Relaxed structures: InGa3S4

In InGa3S4, one S atom in 16 (site 3 of 4) was replaced by Cl, Br or I. All runs used one cell of 32 atoms, in which the atoms and the lattice relaxed.

InGa3S4 (P3m1), relaxed in r2SCAN+D3(BJ) (VASP):
{"group": "P3m1", "cell": {"a": 3.644, "c": 15.811}, "sites": [["Ga", "1a", 0, 0, 0.1745], ["Ga", "1a", 0, 0, 0.3286], ["Ga", "1c", "2/3", "1/3", 0.6617], ["In", "1c", "2/3", "1/3", 0.8269], ["S", "1a", 0, 0, 0.5959], ["S", "1a", 0, 0, 0.909], ["S", "1c", "2/3", "1/3", 0.1091], ["S", "1c", "2/3", "1/3", 0.3944]]}

InGa3S4 (P3m1), relaxed in rev-vdW-DF2 (VASP):
{"group": "P3m1", "cell": {"a": 3.668, "c": 15.84}, "sites": [["Ga", "1b", "1/3", "2/3", 0.1739], ["Ga", "1b", "1/3", "2/3", 0.3288], ["Ga", "1c", "2/3", "1/3", 0.6616], ["In", "1c", "2/3", "1/3", 0.8275], ["S", "1b", "1/3", "2/3", 0.5944], ["S", "1b", "1/3", "2/3", 0.9108], ["S", "1c", "2/3", "1/3", 0.1071], ["S", "1c", "2/3", "1/3", 0.3959]]}

Cl substituting for S (site 3 of 4) in InGa3S4 (P3m1), 1 in 16, spin-polarized, relaxed in r2SCAN+D3(BJ) (VASP):
{"group": "P3m1", "cell": {"a": 7.245, "c": 16.026}, "sites": [["Cl", "1a", 0, 0, 0.0645], ["Ga", "1a", 0, 0, 0.6706], ["Ga", "1a", 0, 0, 0.8226], ["Ga", "1b", "1/3", "2/3", 0.3417], ["Ga", "3d", 0.0007, 0.5003, 0.6703], ["Ga", "3d", 0.0007, 0.5004, 0.8222], ["Ga", "3d", 0.3364, 0.1682, 0.3416], ["In", "1b", "1/3", "2/3", 0.1789], ["In", "3d", 0.325, 0.1625, 0.1774], ["S", "1a", 0, 0, 0.405], ["S", "1b", "1/3", "2/3", 0.6043], ["S", "1b", "1/3", "2/3", 0.8884], ["S", "3d", 0.0025, 0.5013, 0.4076], ["S", "3d", 0.3333, 0.1666, 0.605], ["S", "3d", 0.3342, 0.1671, 0.8873], ["S", "3d", 0.5002, 0.0004, 0.0965]]}

Cl substituting for S (site 3 of 4) in InGa3S4 (P3m1), 1 in 16, spin-polarized, relaxed in rev-vdW-DF2 (VASP):
{"group": "P3m1", "cell": {"a": 7.295, "c": 16.065}, "sites": [["Cl", "1a", 0, 0, 0.062], ["Ga", "1a", 0, 0, 0.6705], ["Ga", "1a", 0, 0, 0.8234], ["Ga", "1b", "1/3", "2/3", 0.3413], ["Ga", "3d", 0.0004, 0.5002, 0.8227], ["Ga", "3d", 0.0009, 0.5004, 0.67], ["Ga", "3d", 0.336, 0.168, 0.342], ["In", "1b", "1/3", "2/3", 0.1778], ["In", "3d", 0.3236, 0.1618, 0.177], ["S", "1a", 0, 0, 0.4068], ["S", "1b", "1/3", "2/3", 0.6027], ["S", "1b", "1/3", "2/3", 0.8899], ["S", "3d", 0.003, 0.5015, 0.4089], ["S", "3d", 0.3333, 0.1667, 0.6035], ["S", "3d", 0.3344, 0.1672, 0.8891], ["S", "3d", 0.5006, 0.0012, 0.0952]]}

Br substituting for S (site 3 of 4) in InGa3S4 (P3m1), 1 in 16, spin-polarized, relaxed in r2SCAN+D3(BJ) (VASP):
{"group": "P3m1", "cell": {"a": 7.275, "c": 15.959}, "sites": [["Br", "1a", 0, 0, 0.0813], ["Ga", "1a", 0, 0, 0.6702], ["Ga", "1a", 0, 0, 0.8227], ["Ga", "1b", "1/3", "2/3", 0.3384], ["Ga", "3d", 0.0005, 0.5003, 0.6703], ["Ga", "3d", 0.0009, 0.5004, 0.8228], ["Ga", "3d", 0.3277, 0.1638, 0.3419], ["In", "1b", "1/3", "2/3", 0.1747], ["In", "3d", 0.3651, 0.1826, 0.1805], ["S", "1a", 0, 0, 0.4117], ["S", "1b", "1/3", "2/3", 0.6045], ["S", "1b", "1/3", "2/3", 0.8887], ["S", "3d", 0.001, 0.5005, 0.4041], ["S", "3d", 0.0039, 0.5019, 0.0901], ["S", "3d", 0.3336, 0.1668, 0.8877], ["S", "3d", 0.3336, 0.1668, 0.605]]}

Br substituting for S (site 3 of 4) in InGa3S4 (P3m1), 1 in 16, spin-polarized, relaxed in rev-vdW-DF2 (VASP):
{"group": "P3m1", "cell": {"a": 7.341, "c": 16.002}, "sites": [["Br", "1a", 0, 0, 0.0708], ["Ga", "1a", 0, 0, 0.6693], ["Ga", "1a", 0, 0, 0.8227], ["Ga", "1b", "1/3", "2/3", 0.3401], ["Ga", "3d", 0.0007, 0.5004, 0.6697], ["Ga", "3d", 0.0011, 0.5006, 0.8231], ["Ga", "3d", 0.3326, 0.1663, 0.3432], ["In", "1b", "1/3", "2/3", 0.1756], ["In", "3d", 0.3504, 0.1752, 0.1795], ["S", "1a", 0, 0, 0.4098], ["S", "1b", "1/3", "2/3", 0.6027], ["S", "1b", "1/3", "2/3", 0.8904], ["S", "3d", 0.0016, 0.5008, 0.0917], ["S", "3d", 0.0022, 0.5011, 0.407], ["S", "3d", 0.3336, 0.1668, 0.6033], ["S", "3d", 0.3338, 0.1669, 0.8887]]}

I substituting for S (site 3 of 4) in InGa3S4 (P3m1), 1 in 16, spin-polarized, relaxed in r2SCAN+D3(BJ) (VASP):
{"group": "P3m1", "cell": {"a": 7.276, "c": 16.36}, "sites": [["Ga", "1a", 0, 0, 0.6669], ["Ga", "1a", 0, 0, 0.8156], ["Ga", "1b", "1/3", "2/3", 0.3438], ["Ga", "3d", 0.0016, 0.5008, 0.6671], ["Ga", "3d", 0.002, 0.501, 0.8158], ["Ga", "3d", 0.3327, 0.1664, 0.3457], ["I", "1a", 0, 0, 0.0628], ["In", "1b", "1/3", "2/3", 0.1845], ["In", "3d", 0.3473, 0.1737, 0.1877], ["S", "1a", 0, 0, 0.4109], ["S", "1b", "1/3", "2/3", 0.6022], ["S", "1b", "1/3", "2/3", 0.8814], ["S", "3d", 0.001, 0.5005, 0.1038], ["S", "3d", 0.0016, 0.5008, 0.4082], ["S", "3d", 0.3337, 0.1669, 0.6036], ["S", "3d", 0.3345, 0.1672, 0.8788]]}

I substituting for S (site 3 of 4) in InGa3S4 (P3m1), 1 in 16, spin-polarized, relaxed in rev-vdW-DF2 (VASP) (doubtful):
{"group": "P3m1", "cell": {"a": 7.368, "c": 16.16}, "sites": [["Ga", "1a", 0, 0, 0.6658], ["Ga", "1a", 0, 0, 0.8176], ["Ga", "1b", "1/3", "2/3", 0.3417], ["Ga", "3d", 0.0016, 0.5008, 0.6668], ["Ga", "3d", 0.0023, 0.5012, 0.819], ["Ga", "3d", 0.3313, 0.1656, 0.3485], ["I", "1a", 0, 0, 0.0645], ["In", "1b", "1/3", "2/3", 0.1788], ["In", "3d", 0.3455, 0.1728, 0.1847], ["S", "1a", 0, 0, 0.413], ["S", "1b", "1/3", "2/3", 0.6002], ["S", "1b", "1/3", "2/3", 0.8864], ["S", "3d", 0.0051, 0.5026, 0.4095], ["S", "3d", 0.3335, 0.1667, 0.8832], ["S", "3d", 0.3341, 0.167, 0.6015], ["S", "3d", 0.5006, 0.0012, 0.0975]]}
